Relaxed structures: MoReSe2Te2

In MoReSe2Te2, every Re atom was replaced by Ti, Nb or Ta. Each began in the structure of MoReSe2Te2, and the atoms and the lattice relaxed within its symmetry.

MoReSe2Te2 (P3m1), unstable to distortion according to a learned potential, relaxed in rev-vdW-DF2 (VASP):
{"group": "P3m1", "cell": {"a": 3.415, "c": 13.386}, "sites": [["Mo", "1a", 0, 0, 0.2423], ["Re", "1b", "1/3", "2/3", 0.7429], ["Se", "1a", 0, 0, 0.6262], ["Se", "1b", "1/3", "2/3", 0.1209], ["Te", "1a", 0, 0, 0.8851], ["Te", "1b", "1/3", "2/3", 0.3826]]}

MoTiSe2Te2 (P3m1), relaxed in r2SCAN+D3(BJ) (VASP):
{"group": "P3m1", "cell": {"a": 3.508, "c": 13.367}, "sites": [["Mo", "1a", 0, 0, 0.2444], ["Se", "1a", 0, 0, 0.6266], ["Se", "1b", "1/3", "2/3", 0.1271], ["Te", "1a", 0, 0, 0.8815], ["Te", "1b", "1/3", "2/3", 0.3807], ["Ti", "1b", "1/3", "2/3", 0.7396]]}

MoNbSe2Te2 (P3m1), relaxed in r2SCAN+D3(BJ) (VASP):
{"group": "P3m1", "cell": {"a": 3.495, "c": 13.389}, "sites": [["Mo", "1a", 0, 0, 0.2448], ["Nb", "1b", "1/3", "2/3", 0.7411], ["Se", "1a", 0, 0, 0.6209], ["Se", "1b", "1/3", "2/3", 0.1275], ["Te", "1a", 0, 0, 0.8844], ["Te", "1b", "1/3", "2/3", 0.3813]]}

MoTaSe2Te2 (P3m1), relaxed in r2SCAN+D3(BJ) (VASP):
{"group": "P3m1", "cell": {"a": 3.494, "c": 13.453}, "sites": [["Mo", "1a", 0, 0, 0.2446], ["Se", "1a", 0, 0, 0.6222], ["Se", "1b", "1/3", "2/3", 0.1275], ["Ta", "1b", "1/3", "2/3", 0.7418], ["Te", "1a", 0, 0, 0.8837], ["Te", "1b", "1/3", "2/3", 0.3803]]}

MoTaSe2Te2 (P3m1), relaxed in rev-vdW-DF2 (VASP):
{"group": "P3m1", "cell": {"a": 3.492, "c": 13.42}, "sites": [["Mo", "1a", 0, 0, 0.2446], ["Se", "1a", 0, 0, 0.62], ["Se", "1b", "1/3", "2/3", 0.1259], ["Ta", "1b", "1/3", "2/3", 0.7416], ["Te", "1a", 0, 0, 0.8856], ["Te", "1b", "1/3", "2/3", 0.3823]]}
